Relaxed structures: HfTiO4

In HfTiO4, one Hf atom in 6 was replaced by Zr or Er. All runs used one cell of 36 atoms, in which the atoms and the lattice relaxed.

Zr substituting for Hf in HfTiO4 (C2/m), 1 in 6, relaxed in PBEsol (VASP):
36
Lattice="-2.7972 0 7.1629 5.3997 5.8648 0.0718 -5.3997 5.8648 -0.0718" pbc="T T T"
O 3.409 3.913 0.324
O -1.985 5.865 0.26
O 3.409 7.817 0.324
Ti -1.585 3.906 0.379
Ti -1.585 7.824 0.379
Ti 3.815 5.865 0.457
O -4.952 5.865 1.042
O 0.429 3.906 1.104
O 0.429 7.824 1.104
O -1.806 3.901 2.307
O -1.806 7.829 2.307
O 3.613 5.865 2.375
Hf -5.274 5.865 3.032
Hf 0.113 3.908 3.098
Hf 0.113 7.822 3.098
O -4.866 3.911 3.269
O 0.515 5.865 3.328
O -4.866 7.818 3.269
O -3.329 5.865 3.822
O 2.052 3.904 3.89
O 2.052 7.826 3.89
Hf -2.921 3.912 4.059
Zr 2.481 5.865 4.141
Hf -2.921 7.818 4.059
O -6.377 5.865 4.792
O -1.001 3.908 4.853
O -1.001 7.822 4.853
O -3.229 3.908 6.054
O 2.184 5.865 6.146
O -3.229 7.821 6.054
Ti -6.6 5.865 6.718
O -6.201 3.907 6.837
Ti -1.213 3.911 6.78
O -6.201 7.822 6.837
Ti -1.213 7.819 6.78
O -0.805 5.865 6.909
